Computed properties of Co2PdNiP2 (P-62m)

This crystal was built from Co2PtNiP2 (P-62m; itself made from MnNiP by substitution) by replacing Pt by Pd.

How was it computed?
PBE: plane-wave DFT, gave the structure
SevenNet-l3i5: machine-learned potential, relaxed for itself
r2SCAN: meta-GGA DFT, at the PBE geometry

Computing times, on virtual CPUs of a shared Intel Xeon (Granite Rapids) server
Method | k-points | One run
PBE | 6×6×5 | 2.2 min on 2 CPUs
r2SCAN | 6×6×5 | 2.7 min on 1 CPU
SevenNet-l3i5 | n/a | 1.4 s on 1 CPU
One run is the wall time to compute the 18-atom cell from scratch, at fixed geometry with those k-points, plus any analysis of its bands, orbitals and charges, which differs between methods.

A machine-learned potential finds that this structure, once disturbed, distorts and gains at least 91 meV per atom. The density of states is a broadened average over interpolated bands, and can be 20% or more from the value at the Fermi level itself. The properties listed below are for a state with no moment on Co or Ni. The formation energy's elemental references include orthorhombic P.

Where are the atoms?
The crystal is hexagonal, P-62m (No. 189), with a = 6.136 Å, c = 6.521 Å. Its sites are P 2e (0, 0, 0.277), 2c (1/3, 2/3, 0), 2d (1/3, 2/3, 1/2); Co 6i (0, 0.6178, 0.274); Ni 3g (0, 0.2779, 1/2); Pd 3f (0, 0.2689, 0).

What does the calculation predict?
Property | PBE | SevenNet-l3i5 | r2SCAN
Formation energy (eV/atom) | −0.352 | −0.361 | n/a
Volume per atom (Å³) | 11.81 | 11.89 | n/a
Density of states within 0.4 eV of E_F (states/eV per atom) | 0.57 | n/a | 0.49

It has no band gap in PBE, and the states at the Fermi level are mainly Co d.

What is known of its stability?
At 0 K, SevenNet-l3i5 finds it unstable, with imaginary vibration at the zone centre (down to 147i cm⁻¹).